Orthorhombic CsRbPbBrI5 from first principles

CsRbPbBrI5 was derived from Cs2SnClI5 (I4mm; itself made from Cs2SnI6 by substitution) by replacing 50% of the Cs by Rb in an ordered pattern, then replacing Cl by Br, then replacing Sn by Pb.

Quantum ESPRESSO relaxed the cell in PBEsol, with GBRV 1.5 ultrasoft PBEsol pseudopotentials, cutoffs of 60 Ry for the orbitals and 480 Ry for the density, and Gaussian smearing of 0.1 eV. That geometry also served for r2SCAN (VASP). A copy was also relaxed with the machine-learned potential PET-OMAD-S.

Computing times, on virtual CPUs of a shared server
Method | k-points | One run
PBEsol (Quantum ESPRESSO) | 6×6×6 | 5.3 min on 16 CPUs
r2SCAN (VASP) | 6×6×6 | not given
PET-OMAD-S | n/a | under 1 s on 1 CPU
One run is the wall time to compute the 9-atom cell from scratch, at fixed geometry with those k-points, plus any analysis of its bands, orbitals and charges, which differs between methods.

A machine-learned potential finds that this structure, once disturbed, distorts and gains at least 73 meV per atom. The density of states is a broadened average over interpolated bands, and can be 20% or more from the value at the Fermi level itself. The orbitals' densities at the program's own Fermi level add up to more than the PBEsol density of states. Two such values in three are over 10% too low, and some by half. The formation energy's elemental references include the Br2 molecule and the I2 molecule.

Formation energy (eV/atom): PBEsol gives −1.048, PET-OMAD-S gives −0.997
Volume per atom (Å³): PBEsol gives 41.81, PET-OMAD-S gives 42.02
Density of states at E_F (states/eV per atom): PBEsol gives 0.36, r2SCAN gives 0.26

It has no band gap in PBEsol, and the states at the Fermi level are mainly I p.

At 0 K, PET-OMAD-S finds a vibration that is very soft or unstable.

The crystal is orthorhombic (Imm2). Its primitive cell in extended XYZ format, in Å:
9
Lattice="-3.9878 4.0208 5.8668 3.9878 -4.0208 5.8668 3.9878 4.0208 -5.8668" pbc="T T T"
Br 0 0 8.93
Pb 0 0 11.698
I 2.09 2.098 -0.026
I 0 0 2.949
I 1.898 1.923 5.841
I -1.898 1.923 5.841
I 5.886 2.098 -0.026
Rb 3.988 0 2.944
Cs 0 4.021 2.917